Relaxed structures: YRh

In YRh, every Rh atom was replaced by Cu or Au. Each began in the structure of YRh, and the atoms and the lattice relaxed within its symmetry.

YAu (Pm-3m), held on the lattice of YRh, relaxed in PBEsol (our DFT code):
{"group": "Pm-3m", "cell": {"a": 3.383}, "sites": [["Au", "1a", 0, 0, 0], ["Y", "1b", 0.5, 0.5, 0.5]]}

YAu (Pm-3m), held on the lattice of YRh, relaxed in PBE (GPAW):
{"group": "Pm-3m", "cell": {"a": 3.436}, "sites": [["Au", "1a", 0, 0, 0], ["Y", "1b", 0.5, 0.5, 0.5]]}

YAu (Pm-3m), held on the lattice of YRh, relaxed in r2SCAN (our DFT code):
{"group": "Pm-3m", "cell": {"a": 3.416}, "sites": [["Au", "1a", 0, 0, 0], ["Y", "1b", 0.5, 0.5, 0.5]]}
